Computed properties of YHfPt6 (P4/mmm)

This crystal was derived from YTiPt6 (P4/mmm) by replacing Ti by Hf.

Structure relaxed by r2SCAN in our DFT code. Relaxed separately: the hybrid HSE06 (our DFT code), PBEsol (our DFT code) and the machine-learned potential MACE-MPA-0.

Computing times, on virtual CPUs of a shared AMD EPYC server
Method | k-points | One run
r2SCAN (our DFT code) | 9×9×5 | 67 s on 1 CPU
r2SCAN (VASP) | 9×9×5 | not given
PBEsol (our DFT code) | 9×9×5 | 41 s on 1 CPU
MGGAC (VASP) | 9×9×5 | not given
SCAN (VASP) | 9×9×5 | not given
HSE06 (our DFT code) | 7×7×4 | 56 s on 6 CPUs
HISS (our DFT code) | 7×7×4 | 58 s on 6 CPUs
MACE-MPA-0 | n/a | under 1 s on 1 CPU
One run is the wall time to compute the 8-atom cell from scratch, at fixed geometry with those k-points, plus any analysis of its bands, orbitals and charges, which differs between methods.

HSE06 tends to make a metal's bands too wide and its moments too large, so a GGA is often nearer to measurement. The density of states is a broadened average over interpolated bands, and can be 20% or more from the value at the Fermi level itself. The k-mesh alone can make changes of about 3% in the density of states, so its trend here is hardly resolved.

Property | r2SCAN | HSE06 | PBEsol | MACE-MPA-0
Formation energy (eV/atom) | −1.124 | −1.229 | −1.061 | −1.074
Volume per atom (Å³) | 16.62 | 16.50 | 16.28 | 17.03
Bulk modulus (GPa) | n/a | n/a | 223 | 218
Density of states at E_F (states/eV per atom) | 0.45 | 0.34 | 0.47 | n/a
Shear modulus (GPa) | n/a | n/a | 101 | 91
Debye temperature from elasticity (K) | n/a | n/a | 308 | 296
Highest phonon at Γ (cm⁻¹) | n/a | n/a | 205 | 191

It has no band gap in r2SCAN, and the states at the Fermi level are mainly Pt d. It has none in HSE06 or HISS either.

At 0 K, PBEsol finds no imaginary vibration at the zone centre.

{"space_group": "P4/mmm (No. 123)", "abc_angstrom": [4.053, 4.053, 8.09], "angles": [90, 90, 90], "sites": [["Hf", "1b", 0, 0, 0.5], ["Y", "1a", 0, 0, 0], ["Pt", "1c", 0.5, 0.5, 0], ["Pt", "1d", 0.5, 0.5, 0.5], ["Pt", "4i", 0, 0.5, 0.2598]]}